Relaxed structures: NaMnP

Films of NaMnP with (100) faces were cut to different thicknesses. Each has the bulk's composition, and bare surfaces. Indices refer to the conventional cell of the ordered crystal (P4/nmm). The in-plane lattice was held at the bulk's, and all atoms relaxed.

The (100) surface of NaMnP (P4/nmm), 3.8 Å film, spin-polarized, relaxed in PBE (VASP):
6
Lattice="3.7549 0 0 0 7.0818 0 0 0 14.8789" pbc="T T F"
Na 0 2.661 6.213
P 0 5.573 6.73
Mn 1.877 6.759 6.685
P 1.877 1.509 8.149
Mn 0 0.323 8.194
Na 1.877 4.42 8.666
